NbVN2 (Pmc21)

This crystal was built from NbMoN2 (Pmc21; itself made from NbN by substitution) by replacing Mo by V.

How was it computed?
The geometry is from r2SCAN (our DFT code, 500 eV cutoff) under symmetry constraints. Single-point runs followed with the hybrid HSE06 (our DFT code). Values from PBEsol (our DFT code) and the machine-learned potential SevenNet-0 follow a separate relaxation.

Computing times, on virtual CPUs of a shared AMD EPYC server
Method | k-points | One run
r2SCAN (our DFT code) | 13×6×7 | 72 s on 1 CPU
PBEsol (our DFT code) | 13×6×7 | 49 s on 1 CPU
MS1 (VASP) | 13×6×7 | not given
r2SCAN+D3(BJ)+SOC (our DFT code) | 13×6×7 | 2.6 min on 1 CPU
HSE06 (our DFT code) | 11×5×6 | 2.3 min on 2 CPUs
SevenNet-0 | n/a | under 1 s on 1 CPU
One run is the wall time to compute the 8-atom cell from scratch, at fixed geometry with those k-points, plus any analysis of its bands, orbitals and charges, which differs between methods.

HSE06 tends to make a metal's bands too wide and its moments too large, so a GGA is often nearer to measurement. The density of states is a broadened average over interpolated bands, and can be 20% or more from the value at the Fermi level itself.

Where are the atoms?
data_NbVN2
_symmetry_space_group_name_H-M 'Pmc21'
_symmetry_Int_Tables_number 26
_cell_length_a 2.766
_cell_length_b 5.695
_cell_length_c 4.936
_cell_angle_alpha 90
_cell_angle_beta 90
_cell_angle_gamma 90
loop_
_atom_site_label
_atom_site_fract_x
_atom_site_fract_y
_atom_site_fract_z
N1 0 0.1338 0.8264
N2 0 0.3847 0.34
Nb1 0.5 0.1309 0.1672
V1 0.5 0.622 0.1665

What does the calculation predict?
Property | r2SCAN | HSE06 | PBEsol | SevenNet-0
Formation energy (eV/atom) | −1.277 | n/a | −1.287 | −0.902
Volume per atom (Å³) | 9.72 | n/a | 9.54 | 10.13
Bulk modulus (GPa) | n/a | n/a | 339 | 301
Density of states at E_F (states/eV per atom) | 0.12 | 0.05 | 0.17 | n/a
Shear modulus (GPa) | n/a | n/a | 238 | 104
Debye temperature from elasticity (K) | n/a | n/a | 875 | 595
Highest phonon at Γ (cm⁻¹) | n/a | n/a | 625 | 523

It has no band gap in r2SCAN, and the states at the Fermi level are mainly V d and Nb d. It has none in HSE06 either.

What is known of its stability?
At 0 K, r2SCAN finds no imaginary vibration in a supercell of 160 atoms.